Relaxed structures: Cd2SSe

In Cd2SSe, one Se atom in 8 (site 2 of 4) was replaced by P, As or Bi. All runs used one cell of 32 atoms, in which the atoms and the lattice relaxed.

Cd2SSe (Pm), relaxed in PBE:
{"group": "Pm", "cell": {"a": 6.988, "b": 4.287, "c": 14.865, "beta": 90.0}, "sites": [["Cd", "1a", 0.009, 0, 0.8336], ["Cd", "1a", 0.0095, 0, 0.3338], ["Cd", "1a", 0.4917, 0, 0.1698], ["Cd", "1a", 0.5083, 0, 0.6723], ["Cd", "1b", 0.4923, 0.5, 0.4136], ["Cd", "1b", 0.5093, 0.5, 0.9106], ["Cd", "1b", 0.9914, 0.5, 0.0745], ["Cd", "1b", 0.9916, 0.5, 0.5917], ["S", "1a", 0.3768, 0, 0.3337], ["S", "1a", 0.3798, 0, 0.8344], ["S", "1a", 0.8772, 0, 0.6718], ["S", "1b", 0.8794, 0.5, 0.9101], ["Se", "1a", 0.8741, 0, 0.1655], ["Se", "1b", 0.3742, 0.5, 0.0791], ["Se", "1b", 0.3756, 0.5, 0.5855], ["Se", "1b", 0.8756, 0.5, 0.42]]}

P substituting for Se (site 2 of 4) in Cd2SSe (Pm), 1 in 8, relaxed in PBE:
32
Lattice="-6.9907 -4.2324 -0.0022 6.9907 -4.2324 0.0022 0.0046 4.2324 14.9217" pbc="T T T"
Cd 0.074 -6.349 1.117
Cd 0.032 -2.116 1.108
Se -2.607 -6.349 1.168
Se -2.634 -2.116 1.17
Se 0.875 -4.222 2.506
Se 0.875 -0.01 2.506
Cd -3.441 -4.242 2.56
Cd 3.55 -4.223 2.562
Cd -0.053 -4.36 5.028
S -2.623 -4.227 4.977
S 4.367 -4.238 4.979
Cd -0.053 0.128 5.028
Cd -3.563 -2.116 6.167
Cd 3.538 -2.116 6.185
P -6.096 -2.116 6.293
Se 0.853 -2.116 6.256
Se -2.599 -2.116 8.7
Se 4.388 -2.116 8.724
Cd 0.117 2.116 8.699
Cd 0.082 -2.116 8.833
S 0.866 -4.244 10.034
Cd -3.548 -0.008 10.015
S 0.866 0.012 10.034
Cd 3.443 0.008 10.017
Cd -0.06 -4.235 12.426
S -2.647 -0.001 12.43
Cd -0.06 0.003 12.426
S 4.344 0.001 12.432
Cd -3.558 -2.116 13.585
S 0.847 -2.116 13.598
Cd 3.429 -2.116 13.578
S 0.849 2.116 13.604

As substituting for Se (site 2 of 4) in Cd2SSe (Pm), 1 in 8, relaxed in PBE:
32
Lattice="-7.007 -4.2393 -0.0006 7.007 -4.2393 0.0006 0.0014 4.2393 14.9739" pbc="T T T"
Cd 0.065 -6.359 1.121
Cd 0.029 -2.12 1.089
Se -2.615 -6.359 1.165
Se -2.639 -2.12 1.169
Se 0.881 -4.222 2.484
Se 0.881 -0.017 2.484
Cd -3.451 -4.248 2.551
Cd 3.556 -4.231 2.552
Cd -0.065 -4.313 4.986
S -2.632 -4.24 4.976
S 4.375 -4.238 4.976
Cd -0.065 0.074 4.986
Cd -3.485 -2.12 6.194
Cd 3.559 -2.12 6.205
As -6.109 -2.12 6.342
Se 0.863 -2.12 6.288
Se -2.6 -2.12 8.749
Se 4.372 -2.12 8.761
Cd 0.078 2.12 8.825
Cd 0.082 -2.12 8.874
S 0.866 -4.239 10.096
Cd -3.563 -0.011 10.063
S 0.866 0 10.096
Cd 3.444 0.011 10.064
Cd -0.069 -4.234 12.486
S -2.659 -0.001 12.479
Cd -0.069 -0.006 12.486
S 4.348 0.001 12.479
Cd -3.573 -2.12 13.634
Cd 3.432 -2.12 13.628
S 0.847 2.12 13.64
S 0.848 -2.12 13.656

Bi substituting for Se (site 2 of 4) in Cd2SSe (Pm), 1 in 8, spin-polarized, relaxed in PBE:
32
Lattice="-7.047 -4.2532 0.0104 7.047 -4.2532 -0.0104 -0.0222 4.2532 15.1182" pbc="T T T"
Cd 0.022 -2.127 1.028
Cd 0.043 -6.38 1.134
Se -2.636 -6.38 1.165
Se -2.651 -2.127 1.167
Se 0.898 -4.215 2.426
Se 0.898 -0.038 2.426
Cd -3.473 -4.258 2.546
Cd 3.574 -4.248 2.536
Cd -0.08 -4.214 4.894
Cd -0.08 -0.039 4.894
S -2.644 -4.27 4.981
S 4.403 -4.237 4.971
Cd -3.293 -2.127 6.255
Cd 3.597 -2.127 6.253
Se 0.877 -2.127 6.36
Bi -6.14 -2.127 6.496
Se -2.603 -2.127 8.873
Se 4.307 -2.127 8.864
Cd 0.082 -2.127 8.978
Cd -0.051 2.127 9.155
Cd -3.621 -0.026 10.193
Cd 3.427 0.026 10.183
S 0.845 -4.226 10.262
S 0.845 -0.027 10.262
Cd -0.108 -4.222 12.645
S -2.705 -0.003 12.613
Cd -0.108 -0.032 12.645
S 4.342 0.003 12.603
S 0.826 2.127 13.735
Cd -3.627 -2.127 13.773
S 0.831 -2.127 13.819
Cd 3.422 -2.127 13.756
